Crystal record: Ca3NiTaO7 (I4mm)

The starting structure is that of Sr3CoTaO7 (C2), with Co replaced by Ni, and Sr replaced by Ca.

VASP relaxed the atoms and the lattice in PBE+U, with PBE PAW potentials (O, Ca_pv, Ni_pv, Ta_pv), a 520 eV cutoff, Gaussian smearing of 0.05 eV, U = 6.2 eV on Ni d and 4×4×4 k-points along the computed cell's own vectors. r2SCAN was run once at that geometry, with no U, from the same starting spins. The spins are collinear and spin–orbit coupling is left out, so no moment has an orbital part. An atom's moment is the part within a sphere round it, so the atoms' moments needn't add up to the cell's. In a test, such moments on V to Ni lay typically 0.2 to 0.4 μB from measured ordered moments. In a test, a search of spin orders like the one below ended with antiparallel spins for three in four known antiferromagnets, and with parallel ones for seven in eight ferromagnets.

Computing times, on virtual CPUs of a shared Intel Xeon server
Method | k-points | Work | Runs | Total CPU time
PBE+U (VASP) | 4×4×4 | 1 cell of 24 atoms, relaxed | 10 | 9.1 h
r2SCAN (VASP) | 4×4×4 | 1 cell of 24 atoms, fixed geometry | 1 | 1.7 h
A total includes any relaxation, mostly from another method's geometry, and further runs for band edges, spin states, other properties or references, whose cells and meshes can differ.

A machine-learned potential finds that the relaxed structure, once disturbed, distorts and gains about 45 meV per atom or more. In a metal, r2SCAN tends to overstate moments. The PBE+U formation energy is against the pure elements, each relaxed by the same method but with no U on Ni. It includes the fitted corrections of Wang et al. (2021) that the Materials Project uses: −0.687 eV for each O and −2.541 eV for each Ni. In a test on known compounds, such values lay typically 0.05 eV per atom from measured enthalpies, and over 0.18 in one case of ten. It doesn't show whether the crystal is stable against other compounds.

The crystal is tetragonal, I4mm (No. 107), with a = 3.905 Å, c = 20.135 Å. These and the sites are of the conventional cell, and the computed one has 24 atoms.

Element | Site | Position | Spin moment in PBE+U (μB) | Spin moment in r2SCAN (μB)
O | 2a | 0, 0, 0.2003 | −0.10 | 0.01
O | 2a | 0, 0, 0.7987 | −0.01 | 0.00
O | 2a | 0, 0, 0.9963 | −0.01 | 0.01
O | 4b | 0, 1/2, 0.0983 | −0.12 | −0.04
O | 4b | 0, 1/2, 0.3940 | 0.00 | 0.00
Ca | 2a | 0, 0, 0.5274 | 0.01 | 0.00
Ca | 2a | 0, 0, 0.3057 | −0.01 | 0.01
Ca | 2a | 0, 0, 0.6829 | 0.00 | 0.00
Ni | 2a | 0, 0, 0.1028 | 1.42 | 1.05
Ta | 2a | 0, 0, 0.9007 | 0.00 | 0.00

Property | Method and value
Net spin moment of the 24-atom cell | PBE+U gives 2.00 μB, r2SCAN gives 2.00 μB
Formation energy | PBE+U gives −2.860 eV/atom
Volume | PBE+U gives 12.79 Å³ per atom

In PBE+U the state given has parallel spins, and no gap or one of under 0.1 eV. Its spins started with sizes of 3 μB on Ni. The crystal was first relaxed from a start with parallel spins, and one other pattern of signs was then tried at that geometry. The first state is the one given. The other had antiparallel spins that cancel, and lay 368 meV per atom of Ni above it. An order that wasn't tried may lie lower. The relaxation kept the symmetry of the atoms and their starting spins. Any distortions of under 0.02 Å were then averaged out. The crystal started in the space group C2 and ended in I4mm.